Crystal record: Mg3ZnSe4 (R-3m)

The starting structure is that of Mg3ZnO4 (R-3m), with O replaced by Se.

Method
PBEsol: plane-wave DFT (VASP), gave the structure
PET-OMat-S: machine-learned potential, relaxed for itself
r2SCAN: meta-GGA DFT (VASP), at the PBEsol geometry

Computing times, on virtual CPUs of a shared server
Method | k-points | One run
PBEsol (VASP) | 8×8×8 | 2.8 min on 1 CPU
r2SCAN (VASP) | 8×8×8 | 12 min on 2 CPUs
PET-OMat-S | n/a | under 1 s on 1 CPU
One run is the wall time to compute the 8-atom cell from scratch, at fixed geometry with those k-points, plus any analysis of its bands, orbitals and charges, which differs between methods.

In PBEsol, the valence edge lies off the points of symmetry and was only roughly located, which at times puts the hole mass 10% or more off.

Structure
The crystal is trigonal (R-3m). Its primitive cell in POSCAR format:
Mg3ZnSe4
1.0
-3.8233 0 0
1.9117 -3.3111 0
1.9117 1.1037 12.4851
Mg Zn Se
3 1 4
Direct
0.4982 0.7491 0.2472
0 0.5 0.5
0.5018 0.2509 0.7528
0 0 0
0.751 0.8755 0.6265
0.2544 0.6272 0.8816
0.7456 0.3728 0.1184
0.249 0.1245 0.3735

Mg has 6 Se at 2.71 to 2.73 Å; Zn has 6 Se at 2.66 Å.

Stability
At 0 K, PBEsol finds no imaginary vibration at the zone centre.

Properties
Band gap (eV): PBEsol gives 0.83, r2SCAN gives 1.43
Formation energy (eV/atom): PBEsol gives −1.038, PET-OMat-S gives −1.016
Volume per atom (Å³): PBEsol gives 19.76, PET-OMat-S gives 20.55
Bulk modulus (GPa): PBEsol gives 69, PET-OMat-S gives 60
Harmonic-mean electron mass (m_e): PBEsol gives 0.259, r2SCAN gives 0.283
Harmonic-mean hole mass (m_e): PBEsol gives 0.55, r2SCAN gives 0.58
Shear modulus (GPa): PBEsol gives 41, PET-OMat-S gives 30
Debye temperature from elasticity (K): PBEsol gives 359, PET-OMat-S gives 311
Highest TO phonon at Γ (cm⁻¹): PBEsol gives 327, PET-OMat-S gives 320

In PBEsol the gap is indirect; the valence edge is mainly Se p; the conduction edge is mainly Zn s and Mg s.